Computed properties of SrZnBi2 (P4/mmm)

SrZnBi2 was derived from SrPb3 (Pm-3m) by replacing 33.3% of the Pb by Zn in an ordered pattern, then replacing Pb by Bi.

We optimised the atoms and lattice with plane-wave PBE in Quantum ESPRESSO, keeping the symmetry. We then ran r2SCAN+rVV10 (VASP) on the result. For comparison we relaxed it with the machine-learned potential PET-OMat-S and revPBE (VASP).

Computing times, on virtual CPUs of a shared server
Method | k-points | One run
PBE (Quantum ESPRESSO) | 7×7×7 | 4.1 min on 1 CPU
revPBE (VASP) | 7×7×7 | not given
r2SCAN+rVV10 (VASP) | 7×7×7 | not given
PET-OMat-S | n/a | under 1 s on 1 CPU
One run is the wall time to compute the 4-atom cell from scratch, at fixed geometry with those k-points, plus any analysis of its bands, orbitals and charges, which differs between methods.

A machine-learned potential finds that this structure, once disturbed, distorts and gains at least 8 meV per atom. The density of states is a broadened average over interpolated bands, and can be 20% or more from the value at the Fermi level itself. The Fermi velocity is from interpolated bands, which at times puts it 10 to 20% too low.

{"space_group": "P4/mmm (No. 123)", "abc_angstrom": [4.795, 4.795, 5.18], "angles": [90, 90, 90], "sites": [["Sr", "1a", 0, 0, 0], ["Zn", "1c", 0.5, 0.5, 0], ["Bi", "2e", 0, 0.5, 0.5]]}

At 0 K, PBE in the program VASP finds it unstable, with imaginary vibration at the zone centre (down to 36i cm⁻¹).

Property | PBE | PET-OMat-S | r2SCAN+rVV10 | revPBE
Formation energy (eV/atom) | −0.336 | −0.312 | n/a | −0.323
Volume per atom (Å³) | 29.78 | 30.24 | n/a | 30.82
Bulk modulus (GPa) | n/a | 36 | n/a | n/a
Density of states at E_F (states/eV per atom) | 0.51 | n/a | 0.47 | 0.53
Mean Fermi velocity (10⁵ m/s) | 7.4 | n/a | 8.0 | 7.2

It has no band gap in PBE. With 10×9×9 k-points in place of 7×7×7, PBE gives a density of states at E_F of 0.46 states/eV per atom and a mean Fermi velocity of 8.1 × 10⁵ m/s.